NaLaSeTe (R3m)

This crystal was derived from NaBiSeTe (R3m; itself made from NaBiTe2 by substitution) by replacing Bi by La.

Method
VASP relaxed the cell in PBE, with PBE PAW potentials (Na_pv, Se, Te, La), a 450 eV cutoff, Gaussian smearing of 0.02 eV. That geometry also served for the hybrid HSE06@PBE (GPAW). A copy was also relaxed with the machine-learned potential PET-MAD-S 1.6.

Computing times, on virtual CPUs of a shared server
Method | k-points | One run
PBE (VASP) | 8×8×8 | not given
HSE06@PBE (GPAW) | 5×5×5 | 7.3 min on 2 CPUs
PET-MAD-S 1.6 | n/a | under 1 s on 1 CPU
One run is the wall time to compute the 4-atom cell from scratch, at fixed geometry with those k-points, plus any analysis of its bands, orbitals and charges, which differs between methods.

The HSE06@PBE k-mesh misses a band edge, which was reached by a step of 0.15 eV along the PBE bands. Spin-orbit coupling is left out of the properties listed below, though the crystal holds Te.

Structure
{"space_group": "R3m (No. 160, hexagonal axes)", "abc_angstrom": [4.51, 4.51, 21.751], "angles": [90, 90, 120], "sites": [["Na", "3a", 0, 0, 0.5033], ["Se", "3a", 0, 0, 0.2555], ["Te", "3a", 0, 0, 0.7479], ["La", "3a", 0, 0, 0.9934]]}

Na has 3 Se at 3.20 and 3 Te at 3.24 Å; La has 3 Se at 3.03 and 3 Te at 3.23 Å.

Properties
Property | Method and value
Band gap (eV) | PBE gives 1.73, HSE06@PBE gives 2.46
Formation energy (eV/atom) | PBE gives −1.573, PET-MAD-S 1.6 gives −1.864
Volume per atom (Å³) | PBE gives 31.93, PET-MAD-S 1.6 gives 31.24
Bulk modulus (GPa) | PET-MAD-S 1.6 gives 32
Harmonic-mean electron mass (m_e) | PBE gives 0.601
Harmonic-mean hole mass (m_e) | PBE gives 0.65

In PBE the gap is indirect; the valence edge is mainly Te p; the conduction edge is mainly La d. mBJ in the program VASP has no result, as it failed a test of convergence.

Stability
At 0 K, PET-MAD-S 1.6 finds no imaginary vibration in a supercell of 16 atoms.